Sr3NbFe2S9 (P-3m1)

Sr3NbFe2S9 was derived from Sr3NbFe2O9 (P-3m1) by replacing O by S.

We optimised the atoms and lattice with plane-wave PBEsol in our DFT code, keeping the symmetry. We then ran the hybrid HSE06 (our DFT code) on the result. For comparison we relaxed it with r2SCAN (VASP).

Computing times, on virtual CPUs of a shared AMD EPYC server
Method | k-points | One run
PBEsol (our DFT code) | 5×5×4 | 56 s on 1 CPU
r2SCAN (VASP) | 5×5×4 | not given
OFR2 (VASP) | 5×5×4 | not given
HSE06 (our DFT code) | 5×5×4 | 84 s on 8 CPUs
One run is the wall time to compute the 15-atom cell from scratch, at fixed geometry with those k-points, plus any analysis of its bands, orbitals and charges, which differs between methods.

A machine-learned potential finds that this structure, once disturbed, distorts and gains at least 102 meV per atom. The formation energy's elemental references include the S8 molecule. HSE06 tends to make a metal's bands too wide and its moments too large, so a GGA is often nearer to measurement. The density of states is a broadened average over interpolated bands, and can be 20% or more from the value at the Fermi level itself. Bulk Sr3NbFe2S9 was computed with parallel spins. At its relaxed geometry under PBEsol, one antiparallel start ends about 270 meV per magnetic atom higher, and no other order was tried.

Trigonal, P-3m1 (No. 164), with a = 6.577 Å, c = 8.013 Å
S 3e (0, 1/2, 0), 6i (0.3456, 0.1728, 0.328)
Fe 2d (2/3, 1/3, 0.145)
Sr 1a (0, 0, 0), 2d (1/3, 2/3, 0.337)
Nb 1b (0, 0, 1/2)

Property | Method and value
Formation energy (eV/atom) | PBEsol gives −1.074
Spin moment per atom (μB) | PBEsol gives 0.43, HSE06 gives 0.60, r2SCAN gives 0.56
Volume per atom (Å³) | PBEsol gives 20.01
Density of states within 0.4 eV of E_F (states/eV per atom) | PBEsol gives 0.56, HSE06 gives 0.25, r2SCAN gives 0.43
Highest phonon at Γ (cm⁻¹) | PBEsol gives 429

It has no band gap in PBEsol, and the states at the Fermi level are mainly S p and Fe d. It has none in HSE06 either. PBEsol+DMFT in the program w2dynamics has no result, as it moved more charge than its fixed density allows.

At 0 K, PBEsol finds it unstable, with imaginary vibration at the zone centre (down to 98i cm⁻¹).